Relaxed structures: SrCaO2

In SrCaO2, every Ca atom was replaced by Mg, Zn or Cd. Each began in the structure of SrCaO2, and the atoms and the lattice relaxed within its symmetry.

SrCaO2 (R-3m), relaxed in r2SCAN (our DFT code):
{"group": "R-3m", "cell": {"a": 3.517, "c": 17.289}, "sites": [["Ca", "3b", 0, 0, 0.5], ["O", "6c", 0, 0, 0.2451], ["Sr", "3a", 0, 0, 0]]}

SrCaO2 (R-3m), relaxed in vdW-DF2 (VASP):
{"group": "R-3m", "cell": {"a": 3.592, "c": 17.632}, "sites": [["Ca", "3b", 0, 0, 0.5], ["O", "6c", 0, 0, 0.2451], ["Sr", "3a", 0, 0, 0]]}

SrMgO2 (R-3m), relaxed in r2SCAN (our DFT code):
{"group": "R-3m", "cell": {"a": 3.313, "c": 16.457}, "sites": [["Mg", "3b", 0, 0, 0.5], ["O", "6c", 0, 0, 0.2373], ["Sr", "3a", 0, 0, 0]]}

SrMgO2 (R-3m), relaxed in PBEsol (our DFT code):
{"group": "R-3m", "cell": {"a": 3.31, "c": 16.353}, "sites": [["Mg", "3b", 0, 0, 0.5], ["O", "6c", 0, 0, 0.2378], ["Sr", "3a", 0, 0, 0]]}

SrMgO2 (R-3m), relaxed in vdW-DF2 (VASP):
{"group": "R-3m", "cell": {"a": 3.39, "c": 16.751}, "sites": [["Mg", "3b", 0, 0, 0.5], ["O", "6c", 0, 0, 0.2372], ["Sr", "3a", 0, 0, 0]]}

SrZnO2 (R-3m), unstable to distortion according to a learned potential, relaxed in r2SCAN (our DFT code):
{"group": "R-3m", "cell": {"a": 3.357, "c": 15.987}, "sites": [["O", "6c", 0, 0, 0.2374], ["Sr", "3a", 0, 0, 0], ["Zn", "3b", 0, 0, 0.5]]}

SrZnO2 (R-3m), unstable to distortion according to a learned potential, relaxed in PBEsol (our DFT code):
{"group": "R-3m", "cell": {"a": 3.353, "c": 15.804}, "sites": [["O", "6c", 0, 0, 0.2377], ["Sr", "3a", 0, 0, 0], ["Zn", "3b", 0, 0, 0.5]]}

SrZnO2 (R-3m), unstable to distortion according to a learned potential, relaxed in vdW-DF2 (VASP):
{"group": "R-3m", "cell": {"a": 3.483, "c": 16.388}, "sites": [["O", "6c", 0, 0, 0.2395], ["Sr", "3a", 0, 0, 0], ["Zn", "3b", 0, 0, 0.5]]}

SrCdO2 (R-3m), relaxed in r2SCAN (our DFT code):
{"group": "R-3m", "cell": {"a": 3.52, "c": 16.611}, "sites": [["Cd", "3b", 0, 0, 0.5], ["O", "6c", 0, 0, 0.245], ["Sr", "3a", 0, 0, 0]]}

SrCdO2 (R-3m), relaxed in PBEsol (our DFT code):
{"group": "R-3m", "cell": {"a": 3.509, "c": 16.418}, "sites": [["Cd", "3b", 0, 0, 0.5], ["O", "6c", 0, 0, 0.2454], ["Sr", "3a", 0, 0, 0]]}

SrCdO2 (R-3m), relaxed in vdW-DF2 (VASP):
{"group": "R-3m", "cell": {"a": 3.633, "c": 17.095}, "sites": [["Cd", "3b", 0, 0, 0.5], ["O", "6c", 0, 0, 0.2468], ["Sr", "3a", 0, 0, 0]]}

SrCdO2 (R-3m), held on the lattice of SrCaO2, relaxed in r2SCAN (our DFT code):
{"group": "R-3m", "cell": {"a": 3.517, "c": 17.29}, "sites": [["Cd", "3b", 0, 0, 0.5], ["O", "6c", 0, 0, 0.2454], ["Sr", "3a", 0, 0, 0]]}

SrCdO2 (R-3m), held on the lattice of SrCaO2, relaxed in PBEsol (our DFT code):
{"group": "R-3m", "cell": {"a": 3.495, "c": 17.173}, "sites": [["Cd", "3b", 0, 0, 0.5], ["O", "6c", 0, 0, 0.2458], ["Sr", "3a", 0, 0, 0]]}

SrCdO2 (R-3m), held on the lattice of SrCaO2, relaxed in vdW-DF2 (VASP):
{"group": "R-3m", "cell": {"a": 3.592, "c": 17.633}, "sites": [["Cd", "3b", 0, 0, 0.5], ["O", "6c", 0, 0, 0.2471], ["Sr", "3a", 0, 0, 0]]}
